Orthorhombic La3Pt2Ge2 from first principles

This crystal was modelled from La3Ni2Ge2 (Immm) by replacing Ni by Pt.

How was it computed?
Structure relaxed by r2SCAN in our DFT code. Relaxed separately: the hybrid HSE06 (our DFT code), PBEsol (our DFT code) and the hybrid HSE03+SOC (our DFT code).

Computing times, on virtual CPUs of a shared AMD EPYC server
Method | k-points | One run
r2SCAN (our DFT code) | 9×9×9 | 2 min on 1 CPU
r2SCAN (VASP) | 9×9×9 | not given
PBEsol (our DFT code) | 9×9×9 | 79 s on 1 CPU
r2SCAN+rVV10 (our DFT code) | 9×9×9 | 46 s on 2 CPUs
HSE06 (our DFT code) | 7×7×7 | 50 s on 8 CPUs
HSE03+SOC (our DFT code) | 7×7×7 | 3.7 min on 16 CPUs
One run is the wall time to compute the 7-atom cell from scratch, at fixed geometry with those k-points, plus any analysis of its bands, orbitals and charges, which differs between methods.

HSE06 tends to make a metal's bands too wide and its moments too large, so a GGA is often nearer to measurement. HSE03+SOC tends to make a metal's bands too wide and its moments too large, so a GGA is often nearer to measurement. HSE03 is the screened hybrid HSE with about the range that was first printed for it, which is shorter than HSE06's. The density of states is a broadened average over interpolated bands, and can be 20% or more from the value at the Fermi level itself.

Where are the atoms?
The crystal is orthorhombic (Immm). Its primitive cell in fractional coordinates:
a, b, c = 4.41, 4.342, 9.81 Å; α, β, γ = 102.79°, 102.99°, 90°
Pt 0.5711 0.5711 0.1423
Pt 0.4289 0.4289 0.8577
Ge 0.1426 0.6426 0.2853
Ge 0.8574 0.3574 0.7147
La 0 0 0
La 0.3203 0.8203 0.6405
La 0.6797 0.1797 0.3595

What does the calculation predict?
Formation energy (eV/atom): r2SCAN gives −1.093, HSE06 gives −1.112, PBEsol gives −0.967
Volume per atom (Å³): r2SCAN gives 25.47, HSE06 gives 25.41, PBEsol gives 24.53, HSE03+SOC gives 25.39
Density of states at E_F (states/eV per atom): r2SCAN gives 0.64, HSE06 gives 0.47, PBEsol gives 0.83, HSE03+SOC gives 0.55
Highest phonon at Γ (cm⁻¹): PBEsol gives 210

It has no band gap in r2SCAN. It has none in HSE06 or HSE03+SOC either.

What is known of its stability?
At 0 K, PBEsol finds almost no stiffness against one strain.